Relaxed structures: C2H4N2S2

Hydrostatic pressure was applied to C2H4N2S2. The atoms and the lattice relaxed at each pressure.

C2H4N2S2 (P21/c), relaxed in vdW-DF2 (VASP):
{"group": "P2_1/c", "cell": {"a": 4.138, "b": 8.293, "c": 8.139, "beta": 107.66}, "sites": [["C", "4e", 0.2078, 0.6718, 0.6257], ["H", "4e", 0.1608, 0.6998, 0.1035], ["H", "4e", 0.191, 0.137, 0.0969], ["N", "4e", 0.0023, 0.0834, 0.9998], ["S", "4e", 0.4925, 0.1023, 0.7021]]}

C2H4N2S2 (P21/c), relaxed in r2SCAN+D4 (our DFT code):
{"group": "P2_1/c", "cell": {"a": 3.96, "b": 7.898, "c": 8.179, "beta": 106.41}, "sites": [["C", "4e", 0.1693, 0.6777, 0.6317], ["H", "4e", 0.1023, 0.6887, 0.115], ["H", "4e", 0.2121, 0.1389, 0.0949], ["N", "4e", 0.0185, 0.0853, 0.9971], ["S", "4e", 0.4702, 0.6046, 0.8009]]}

C2H4N2S2 (P21/c), relaxed in HSE06+D3(BJ) (our DFT code):
{"group": "P2_1/c", "cell": {"a": 3.955, "b": 7.836, "c": 8.216, "beta": 107.07}, "sites": [["C", "4e", 0.1699, 0.6774, 0.6325], ["H", "4e", 0.1037, 0.6879, 0.1171], ["H", "4e", 0.2126, 0.1406, 0.0941], ["N", "4e", 0.0187, 0.0855, 0.9964], ["S", "4e", 0.473, 0.6035, 0.8015]]}

C2H4N2S2 (P21/c), relaxed in vdW-DF-cx (SIESTA):
{"group": "P2_1/c", "cell": {"a": 3.786, "b": 7.528, "c": 8.377, "beta": 105.14}, "sites": [["C", "4e", 0.1286, 0.6822, 0.6448], ["H", "4e", 0.0316, 0.6758, 0.1363], ["H", "4e", 0.2442, 0.1483, 0.0888], ["N", "4e", 0.0385, 0.0884, 0.9914], ["S", "4e", 0.4402, 0.6008, 0.8099]]}

C2H4N2S2 (P21/c), at 1 GPa, relaxed in r2SCAN+D3(BJ) (our DFT code):
{"group": "P2_1/c", "cell": {"a": 3.782, "b": 7.584, "c": 8.17, "beta": 104.73}, "sites": [["C", "4e", 0.1384, 0.6801, 0.641], ["H", "4e", 0.0543, 0.6824, 0.1305], ["H", "4e", 0.227, 0.144, 0.0902], ["N", "4e", 0.0311, 0.0874, 0.993], ["S", "4e", 0.4399, 0.6003, 0.808]]}

C2H4N2S2 (P21/c), at 1 GPa, relaxed in rVV10 (our DFT code):
{"group": "P2_1/c", "cell": {"a": 3.787, "b": 7.574, "c": 8.249, "beta": 104.72}, "sites": [["C", "4e", 0.1383, 0.6799, 0.6441], ["H", "4e", 0.0547, 0.6814, 0.1352], ["H", "4e", 0.2279, 0.1474, 0.0879], ["N", "4e", 0.0313, 0.0883, 0.9915], ["S", "4e", 0.4399, 0.5978, 0.8108]]}

C2H4N2S2 (P21/c), at 1 GPa, relaxed in vdW-DF2 (VASP):
{"group": "P2_1/c", "cell": {"a": 3.893, "b": 7.792, "c": 8.382, "beta": 105.28}, "sites": [["C", "4e", 0.144, 0.6766, 0.6419], ["H", "4e", 0.0661, 0.689, 0.1313], ["H", "4e", 0.217, 0.1434, 0.0865], ["N", "4e", 0.0271, 0.087, 0.9918], ["S", "4e", 0.4387, 0.598, 0.8076]]}

C2H4N2S2 (P21/c), at 1 GPa, relaxed in r2SCAN+D4 (our DFT code):
{"group": "P2_1/c", "cell": {"a": 3.799, "b": 7.608, "c": 8.184, "beta": 104.95}, "sites": [["C", "4e", 0.1399, 0.6798, 0.6405], ["H", "4e", 0.0566, 0.683, 0.1297], ["H", "4e", 0.2262, 0.1435, 0.0904], ["N", "4e", 0.0305, 0.0872, 0.9932], ["S", "4e", 0.4413, 0.6005, 0.8076]]}

C2H4N2S2 (P21/c), at 1 GPa, relaxed in HSE06+D3(BJ) (our DFT code):
{"group": "P2_1/c", "cell": {"a": 3.79, "b": 7.516, "c": 8.236, "beta": 105.5}, "sites": [["C", "4e", 0.1368, 0.6796, 0.6415], ["H", "4e", 0.0526, 0.6817, 0.1321], ["H", "4e", 0.2277, 0.1454, 0.0894], ["N", "4e", 0.032, 0.0875, 0.9924], ["S", "4e", 0.44, 0.5991, 0.8079]]}

C2H4N2S2 (P21/c), at 2 GPa, relaxed in r2SCAN+D3(BJ) (our DFT code):
{"group": "P2_1/c", "cell": {"a": 3.707, "b": 7.48, "c": 8.057, "beta": 103.67}, "sites": [["C", "4e", 0.1346, 0.6816, 0.643], ["H", "4e", 0.0483, 0.6791, 0.1337], ["H", "4e", 0.2304, 0.1462, 0.0897], ["N", "4e", 0.0327, 0.0884, 0.9925], ["S", "4e", 0.4361, 0.5993, 0.8105]]}

C2H4N2S2 (P21/c), at 2 GPa, relaxed in rVV10 (our DFT code):
{"group": "P2_1/c", "cell": {"a": 3.716, "b": 7.482, "c": 8.133, "beta": 103.64}, "sites": [["C", "4e", 0.1355, 0.6813, 0.6456], ["H", "4e", 0.0505, 0.6782, 0.1376], ["H", "4e", 0.2305, 0.1494, 0.0876], ["N", "4e", 0.0324, 0.0892, 0.9912], ["S", "4e", 0.4368, 0.597, 0.8127]]}

C2H4N2S2 (P21/c), at 2 GPa, relaxed in vdW-DF2 (VASP):
{"group": "P2_1/c", "cell": {"a": 3.817, "b": 7.689, "c": 8.229, "beta": 104.02}, "sites": [["C", "4e", 0.1438, 0.6785, 0.643], ["H", "4e", 0.0664, 0.6851, 0.1329], ["H", "4e", 0.218, 0.1456, 0.0868], ["N", "4e", 0.027, 0.0881, 0.9918], ["S", "4e", 0.4374, 0.5977, 0.8095]]}

C2H4N2S2 (P21/c), at 2 GPa, relaxed in r2SCAN+D4 (our DFT code):
{"group": "P2_1/c", "cell": {"a": 3.72, "b": 7.502, "c": 8.061, "beta": 103.81}, "sites": [["C", "4e", 0.1365, 0.6814, 0.6425], ["H", "4e", 0.0514, 0.6796, 0.1328], ["H", "4e", 0.2291, 0.1458, 0.09], ["N", "4e", 0.0318, 0.0883, 0.9928], ["S", "4e", 0.4377, 0.5996, 0.8101]]}

C2H4N2S2 (P21/c), at 2 GPa, relaxed in HSE06+D3(BJ) (our DFT code):
{"group": "P2_1/c", "cell": {"a": 3.704, "b": 7.4, "c": 8.131, "beta": 104.41}, "sites": [["C", "4e", 0.1308, 0.681, 0.6439], ["H", "4e", 0.043, 0.6785, 0.136], ["H", "4e", 0.232, 0.1478, 0.0886], ["N", "4e", 0.0346, 0.0885, 0.9916], ["S", "4e", 0.4349, 0.5977, 0.8105]]}

C2H4N2S2 (P21/c), at 3 GPa, relaxed in r2SCAN+D3(BJ) (our DFT code):
{"group": "P2_1/c", "cell": {"a": 3.65, "b": 7.407, "c": 7.959, "beta": 102.84}, "sites": [["C", "4e", 0.1335, 0.6828, 0.6442], ["H", "4e", 0.0465, 0.6765, 0.1355], ["H", "4e", 0.2324, 0.1479, 0.0897], ["N", "4e", 0.0331, 0.0892, 0.9924], ["S", "4e", 0.4351, 0.5987, 0.8121]]}

C2H4N2S2 (P21/c), at 3 GPa, relaxed in rVV10 (our DFT code):
{"group": "P2_1/c", "cell": {"a": 3.661, "b": 7.411, "c": 8.041, "beta": 102.82}, "sites": [["C", "4e", 0.1334, 0.6825, 0.6468], ["H", "4e", 0.0471, 0.6758, 0.1394], ["H", "4e", 0.2331, 0.1508, 0.0875], ["N", "4e", 0.0333, 0.0899, 0.991], ["S", "4e", 0.4348, 0.5965, 0.8143]]}

C2H4N2S2 (P21/c), at 3 GPa, relaxed in vdW-DF2 (VASP):
{"group": "P2_1/c", "cell": {"a": 3.753, "b": 7.595, "c": 8.139, "beta": 103.14}, "sites": [["C", "4e", 0.1408, 0.6798, 0.6446], ["H", "4e", 0.0618, 0.6823, 0.1354], ["H", "4e", 0.2207, 0.1474, 0.0864], ["N", "4e", 0.0282, 0.089, 0.9914], ["S", "4e", 0.4343, 0.5969, 0.8113]]}

C2H4N2S2 (P21/c), at 3 GPa, relaxed in r2SCAN+D4 (our DFT code):
{"group": "P2_1/c", "cell": {"a": 3.66, "b": 7.423, "c": 7.963, "beta": 102.95}, "sites": [["C", "4e", 0.1347, 0.6826, 0.6439], ["H", "4e", 0.0484, 0.677, 0.135], ["H", "4e", 0.2315, 0.1476, 0.0899], ["N", "4e", 0.0326, 0.0891, 0.9925], ["S", "4e", 0.4361, 0.5988, 0.8119]]}

C2H4N2S2 (P21/c), at 3 GPa, relaxed in HSE06+D3(BJ) (our DFT code):
{"group": "P2_1/c", "cell": {"a": 3.644, "b": 7.333, "c": 8.016, "beta": 103.46}, "sites": [["C", "4e", 0.1298, 0.6823, 0.645], ["H", "4e", 0.0415, 0.6759, 0.1377], ["H", "4e", 0.2338, 0.1494, 0.0887], ["N", "4e", 0.035, 0.0893, 0.9915], ["S", "4e", 0.4337, 0.5973, 0.8123]]}

C2H4N2S2 (P21/c), at 4 GPa, relaxed in r2SCAN+D3(BJ) (our DFT code) (doubtful):
{"group": "P2_1/c", "cell": {"a": 3.603, "b": 7.348, "c": 7.876, "beta": 102.15}, "sites": [["C", "4e", 0.1326, 0.6839, 0.6451], ["H", "4e", 0.0449, 0.6743, 0.1369], ["H", "4e", 0.2342, 0.1493, 0.0897], ["N", "4e", 0.0335, 0.0898, 0.9923], ["S", "4e", 0.4344, 0.5983, 0.8135]]}

C2H4N2S2 (P21/c), at 4 GPa, relaxed in rVV10 (our DFT code):
{"group": "P2_1/c", "cell": {"a": 3.617, "b": 7.356, "c": 7.957, "beta": 102.12}, "sites": [["C", "4e", 0.1325, 0.6836, 0.6476], ["H", "4e", 0.0455, 0.6737, 0.1407], ["H", "4e", 0.2349, 0.152, 0.0876], ["N", "4e", 0.0336, 0.0905, 0.991], ["S", "4e", 0.4339, 0.5961, 0.8155]]}

C2H4N2S2 (P21/c), at 4 GPa, relaxed in vdW-DF2 (VASP):
{"group": "P2_1/c", "cell": {"a": 3.699, "b": 7.516, "c": 8.072, "beta": 102.49}, "sites": [["C", "4e", 0.1373, 0.6809, 0.646], ["H", "4e", 0.0561, 0.6799, 0.1377], ["H", "4e", 0.2241, 0.1488, 0.086], ["N", "4e", 0.0298, 0.0897, 0.9911], ["S", "4e", 0.4313, 0.5963, 0.8128]]}

C2H4N2S2 (P21/c), at 4 GPa, relaxed in r2SCAN+D4 (our DFT code):
{"group": "P2_1/c", "cell": {"a": 3.612, "b": 7.362, "c": 7.878, "beta": 102.25}, "sites": [["C", "4e", 0.1335, 0.6837, 0.645], ["H", "4e", 0.0464, 0.6747, 0.1366], ["H", "4e", 0.2336, 0.149, 0.0899], ["N", "4e", 0.0331, 0.0897, 0.9924], ["S", "4e", 0.4353, 0.5983, 0.8134]]}

C2H4N2S2 (P21/c), at 4 GPa, relaxed in HSE06+D3(BJ) (our DFT code):
{"group": "P2_1/c", "cell": {"a": 3.594, "b": 7.275, "c": 7.926, "beta": 102.65}, "sites": [["C", "4e", 0.1286, 0.6833, 0.646], ["H", "4e", 0.0396, 0.6738, 0.1393], ["H", "4e", 0.2355, 0.1507, 0.0887], ["N", "4e", 0.0354, 0.0899, 0.9914], ["S", "4e", 0.4326, 0.5967, 0.8136]]}

C2H4N2S2 (P21/c), at 4 GPa, relaxed in vdW-DF-cx (SIESTA):
{"group": "P2_1/c", "cell": {"a": 3.531, "b": 7.239, "c": 7.937, "beta": 101.45}, "sites": [["C", "4e", 0.1229, 0.687, 0.6502], ["H", "4e", 0.0215, 0.6651, 0.1445], ["H", "4e", 0.2547, 0.1562, 0.0883], ["N", "4e", 0.0408, 0.0916, 0.9908], ["S", "4e", 0.4358, 0.5976, 0.8174]]}
